Relaxed structures: TaFeSb

A uniaxial stress strained TaFeSb along [110]. Positive strain is tensile. Indices refer to the conventional cell of the ordered crystal (F-43m). The atoms and the rest of the lattice relaxed, so that the only stress is the imposed one.

TaFeSb (F-43m), -3% uniaxial strain along [110], relaxed in PBE (VASP):
{"group": "Imm2", "cell": {"a": 4.083, "b": 4.264, "c": 5.992}, "sites": [["Fe", "2b", 0, 0.5, 0.7478], ["Sb", "2a", 0, 0, 0.5032], ["Ta", "2a", 0, 0, 0.999]]}

TaFeSb (F-43m), -1.5% uniaxial strain along [110], relaxed in PBE (VASP):
{"group": "Imm2", "cell": {"a": 4.146, "b": 4.236, "c": 5.971}, "sites": [["Fe", "2b", 0, 0.5, 0.7489], ["Sb", "2a", 0, 0, 0.5015], ["Ta", "2a", 0, 0, 0.9996]]}

TaFeSb (F-43m), +1.5% uniaxial strain along [110], relaxed in PBE (VASP):
{"group": "Imm2", "cell": {"a": 4.184, "b": 4.273, "c": 5.939}, "sites": [["Fe", "2b", 0, 0.5, 0.7488], ["Sb", "2a", 0, 0, 0.5014], ["Ta", "2a", 0, 0, 0.9998]]}

TaFeSb (F-43m), +3% uniaxial strain along [110], relaxed in PBE (VASP):
{"group": "Imm2", "cell": {"a": 4.16, "b": 4.336, "c": 5.926}, "sites": [["Fe", "2b", 0, 0.5, 0.7477], ["Sb", "2a", 0, 0, 0.5026], ["Ta", "2a", 0, 0, 0.9997]]}

TaFeSb (F-43m), +3% uniaxial strain along [110], other dimensions held, relaxed in PBE (VASP):
{"group": "Imm2", "cell": {"a": 4.21, "b": 4.336, "c": 5.953}, "sites": [["Fe", "2b", 0, 0.5, 0.7482], ["Sb", "2a", 0, 0, 0.5018], ["Ta", "2a", 0, 0, 0.9999]]}
